Relaxed structures: Cu5AlP

In Cu5AlP, one P atom in 4 was replaced by As, Se or Te. All runs used one cell of 28 atoms, in which the atoms and the lattice relaxed.

Cu5AlP (P4/mmm), relaxed in r2SCAN+SOC:
{"group": "P4/mmm", "cell": {"a": 3.798, "c": 6.164}, "sites": [["Al", "1c", 0.5, 0.5, 0], ["Cu", "1a", 0, 0, 0], ["Cu", "4i", 0, 0.5, 0.2808], ["P", "1b", 0, 0, 0.5]]}

Cu5AlP (P4/mmm), relaxed in HSE06:
{"group": "P4/mmm", "cell": {"a": 3.861, "c": 6.152}, "sites": [["Al", "1c", 0.5, 0.5, 0], ["Cu", "1a", 0, 0, 0], ["Cu", "4i", 0, 0.5, 0.2831], ["P", "1b", 0, 0, 0.5]]}

Cu5AlP (P4/mmm), relaxed in HSE12s:
{"group": "P4/mmm", "cell": {"a": 3.88, "c": 6.156}, "sites": [["Al", "1c", 0.5, 0.5, 0], ["Cu", "1a", 0, 0, 0], ["Cu", "4i", 0, 0.5, 0.2834], ["P", "1b", 0, 0, 0.5]]}

As substituting for P in Cu5AlP (P4/mmm), 1 in 4, relaxed in r2SCAN:
{"group": "I4/mmm", "cell": {"a": 7.634, "c": 12.386}, "sites": [["Al", "8f", 0.25, 0.25, 0.25], ["As", "2a", 0, 0, 0], ["Cu", "4d", 0, 0.5, 0.25], ["Cu", "4e", 0, 0, 0.2487], ["Cu", "16n", 0, 0.249, 0.3901], ["Cu", "16n", 0, 0.2564, 0.1131], ["P", "2b", 0, 0, 0.5], ["P", "4c", 0, 0.5, 0]]}

As substituting for P in Cu5AlP (P4/mmm), 1 in 4, relaxed in PBEsol:
{"group": "I4/mmm", "cell": {"a": 7.601, "c": 12.327}, "sites": [["Al", "8f", 0.25, 0.25, 0.25], ["As", "2a", 0, 0, 0], ["Cu", "4d", 0, 0.5, 0.25], ["Cu", "4e", 0, 0, 0.2488], ["Cu", "16n", 0, 0.249, 0.3908], ["Cu", "16n", 0, 0.2564, 0.1125], ["P", "2b", 0, 0, 0.5], ["P", "4c", 0, 0.5, 0]]}

As substituting for P in Cu5AlP (P4/mmm), 1 in 4, relaxed in r2SCAN+SOC:
{"group": "I4/mmm", "cell": {"a": 7.632, "c": 12.391}, "sites": [["Al", "8f", 0.25, 0.25, 0.25], ["As", "2a", 0, 0, 0], ["Cu", "4d", 0, 0.5, 0.25], ["Cu", "4e", 0, 0, 0.2488], ["Cu", "16n", 0, 0.249, 0.3901], ["Cu", "16n", 0, 0.2564, 0.1131], ["P", "2b", 0, 0, 0.5], ["P", "4c", 0, 0.5, 0]]}

As substituting for P in Cu5AlP (P4/mmm), 1 in 4, relaxed in HSE06:
{"group": "I4/mmm", "cell": {"a": 7.769, "c": 12.327}, "sites": [["Al", "8f", 0.25, 0.25, 0.25], ["As", "2a", 0, 0, 0], ["Cu", "4d", 0, 0.5, 0.25], ["Cu", "4e", 0, 0, 0.2485], ["Cu", "16n", 0, 0.249, 0.3913], ["Cu", "16n", 0, 0.2563, 0.1115], ["P", "2b", 0, 0, 0.5], ["P", "4c", 0, 0.5, 0]]}

As substituting for P in Cu5AlP (P4/mmm), 1 in 4, relaxed in HSE12s:
{"group": "I4/mmm", "cell": {"a": 7.809, "c": 12.33}, "sites": [["Al", "8f", 0.25, 0.25, 0.25], ["As", "2a", 0, 0, 0], ["Cu", "4d", 0, 0.5, 0.25], ["Cu", "4e", 0, 0, 0.2485], ["Cu", "16n", 0, 0.2491, 0.3914], ["Cu", "16n", 0, 0.2562, 0.1112], ["P", "2b", 0, 0, 0.5], ["P", "4c", 0, 0.5, 0]]}

Se substituting for P in Cu5AlP (P4/mmm), 1 in 4, relaxed in r2SCAN:
{"group": "I4/mmm", "cell": {"a": 7.535, "c": 12.824}, "sites": [["Al", "8f", 0.25, 0.25, 0.25], ["Cu", "4d", 0, 0.5, 0.25], ["Cu", "4e", 0, 0, 0.2533], ["Cu", "16n", 0, 0.2497, 0.3911], ["Cu", "16n", 0, 0.2575, 0.1176], ["P", "2b", 0, 0, 0.5], ["P", "4c", 0, 0.5, 0], ["Se", "2a", 0, 0, 0]]}

Se substituting for P in Cu5AlP (P4/mmm), 1 in 4, relaxed in PBEsol:
{"group": "I4/mmm", "cell": {"a": 7.522, "c": 12.675}, "sites": [["Al", "8f", 0.25, 0.25, 0.25], ["Cu", "4d", 0, 0.5, 0.25], ["Cu", "4e", 0, 0, 0.2527], ["Cu", "16n", 0, 0.2496, 0.3916], ["Cu", "16n", 0, 0.2574, 0.1164], ["P", "2b", 0, 0, 0.5], ["P", "4c", 0, 0.5, 0], ["Se", "2a", 0, 0, 0]]}

Se substituting for P in Cu5AlP (P4/mmm), 1 in 4, relaxed in r2SCAN+SOC:
{"group": "I4/mmm", "cell": {"a": 7.534, "c": 12.824}, "sites": [["Al", "8f", 0.25, 0.25, 0.25], ["Cu", "4d", 0, 0.5, 0.25], ["Cu", "4e", 0, 0, 0.2533], ["Cu", "16n", 0, 0.2497, 0.3911], ["Cu", "16n", 0, 0.2575, 0.1176], ["P", "2b", 0, 0, 0.5], ["P", "4c", 0, 0.5, 0], ["Se", "2a", 0, 0, 0]]}

Se substituting for P in Cu5AlP (P4/mmm), 1 in 4, relaxed in HSE06:
{"group": "I4/mmm", "cell": {"a": 7.708, "c": 12.632}, "sites": [["Al", "8f", 0.25, 0.25, 0.25], ["Cu", "4d", 0, 0.5, 0.25], ["Cu", "4e", 0, 0, 0.2534], ["Cu", "16n", 0, 0.2497, 0.3926], ["Cu", "16n", 0, 0.2577, 0.1151], ["P", "2b", 0, 0, 0.5], ["P", "4c", 0, 0.5, 0], ["Se", "2a", 0, 0, 0]]}

Se substituting for P in Cu5AlP (P4/mmm), 1 in 4, relaxed in HSE12s:
{"group": "I4/mmm", "cell": {"a": 7.762, "c": 12.59}, "sites": [["Al", "8f", 0.25, 0.25, 0.25], ["Cu", "4d", 0, 0.5, 0.25], ["Cu", "4e", 0, 0, 0.2535], ["Cu", "16n", 0, 0.2497, 0.3928], ["Cu", "16n", 0, 0.2578, 0.1146], ["P", "2b", 0, 0, 0.5], ["P", "4c", 0, 0.5, 0], ["Se", "2a", 0, 0, 0]]}

Te substituting for P in Cu5AlP (P4/mmm), 1 in 4, relaxed in r2SCAN:
{"group": "I4/mmm", "cell": {"a": 7.612, "c": 12.85}, "sites": [["Al", "8f", 0.25, 0.25, 0.25], ["Cu", "4d", 0, 0.5, 0.25], ["Cu", "4e", 0, 0, 0.2511], ["Cu", "16n", 0, 0.2482, 0.3903], ["Cu", "16n", 0, 0.2652, 0.1204], ["P", "2b", 0, 0, 0.5], ["P", "4c", 0, 0.5, 0], ["Te", "2a", 0, 0, 0]]}

Te substituting for P in Cu5AlP (P4/mmm), 1 in 4, relaxed in PBEsol:
{"group": "I4/mmm", "cell": {"a": 7.587, "c": 12.745}, "sites": [["Al", "8f", 0.25, 0.25, 0.25], ["Cu", "4d", 0, 0.5, 0.25], ["Cu", "4e", 0, 0, 0.251], ["Cu", "16n", 0, 0.2483, 0.3911], ["Cu", "16n", 0, 0.2651, 0.1197], ["P", "2b", 0, 0, 0.5], ["P", "4c", 0, 0.5, 0], ["Te", "2a", 0, 0, 0]]}

Te substituting for P in Cu5AlP (P4/mmm), 1 in 4, relaxed in r2SCAN+SOC:
{"group": "I4/mmm", "cell": {"a": 7.61, "c": 12.859}, "sites": [["Al", "8f", 0.25, 0.25, 0.25], ["Cu", "4d", 0, 0.5, 0.25], ["Cu", "4e", 0, 0, 0.2512], ["Cu", "16n", 0, 0.2482, 0.3903], ["Cu", "16n", 0, 0.2652, 0.1205], ["P", "2b", 0, 0, 0.5], ["P", "4c", 0, 0.5, 0], ["Te", "2a", 0, 0, 0]]}

Te substituting for P in Cu5AlP (P4/mmm), 1 in 4, relaxed in HSE06:
{"group": "I4/mmm", "cell": {"a": 7.815, "c": 12.569}, "sites": [["Al", "8f", 0.25, 0.25, 0.25], ["Cu", "4d", 0, 0.5, 0.25], ["Cu", "4e", 0, 0, 0.25], ["Cu", "16n", 0, 0.2482, 0.3917], ["Cu", "16n", 0, 0.266, 0.1176], ["P", "2b", 0, 0, 0.5], ["P", "4c", 0, 0.5, 0], ["Te", "2a", 0, 0, 0]]}

Te substituting for P in Cu5AlP (P4/mmm), 1 in 4, relaxed in HSE12s:
{"group": "I4/mmm", "cell": {"a": 7.86, "c": 12.564}, "sites": [["Al", "8f", 0.25, 0.25, 0.25], ["Cu", "4d", 0, 0.5, 0.25], ["Cu", "4e", 0, 0, 0.2501], ["Cu", "16n", 0, 0.2483, 0.392], ["Cu", "16n", 0, 0.2661, 0.1172], ["P", "2b", 0, 0, 0.5], ["P", "4c", 0, 0.5, 0], ["Te", "2a", 0, 0, 0]]}
